Sc4GaN5 (C2/m)

This crystal was modelled from Sc4AlN5 (C2/m; itself made from ScN by substitution) by replacing Al by Ga.

Method
The geometry is from PBEsol (420 eV cutoff) under symmetry constraints. Single-point runs followed with the hybrid HSE03. Values from the machine-learned potential PET-MAD-S 1.6 follow a separate relaxation.

Computing times, on virtual CPUs of a shared Intel Xeon (Granite Rapids) server
Method | k-points | One run
PBEsol | 8×8×8 | 2.3 min on 1 CPU
r2SCAN+rVV10 | 8×8×8 | 3.3 min on 2 CPUs
HSE03 | 5×5×5 | 8 min on 2 CPUs
PET-MAD-S 1.6 | n/a | under 1 s on 1 CPU
One run is the wall time to compute the 10-atom cell from scratch, at fixed geometry with those k-points, plus any analysis of its bands, orbitals and charges, which differs between methods.

The HSE03 k-mesh misses a band edge, which was reached by a step of 0.15 eV along the PBEsol bands.

Structure
The crystal is monoclinic (C2/m). Its primitive cell in JSON:
{"lattice_angstrom": [[0.0, -3.1309, 0.0], [-5.1678, 1.5654, -0.028], [-1.4454, 1.5654, -6.7047]], "species": ["N", "N", "N", "N", "N", "Ga", "Sc", "Sc", "Sc", "Sc"], "fractional": [[0.7017, 0.1035, 0.3], [0.0973, 0.2913, 0.9034], [0.5, 0.5, 0.5], [0.9027, 0.7087, 0.0966], [0.2983, 0.8965, 0.7], [0.5, 0.0, 0.0], [0.9, 0.197, 0.6029], [0.2999, 0.4013, 0.1986], [0.7001, 0.5987, 0.8014], [0.1, 0.803, 0.3971]]}

Properties
Property | Method and value
Band gap (eV) | PBEsol gives 0.34, HSE03 gives 1.26
Formation energy (eV/atom) | PBEsol gives −1.651, PET-MAD-S 1.6 gives −1.797
Volume per atom (Å³) | PBEsol gives 10.84, PET-MAD-S 1.6 gives 10.95
Bulk modulus (GPa) | PBEsol gives 213, PET-MAD-S 1.6 gives 203

In PBEsol the gap is indirect; the valence edge is mainly N p; the conduction edge is mainly Sc d.

Stability
At 0 K, PBEsol finds no imaginary vibration at the zone centre.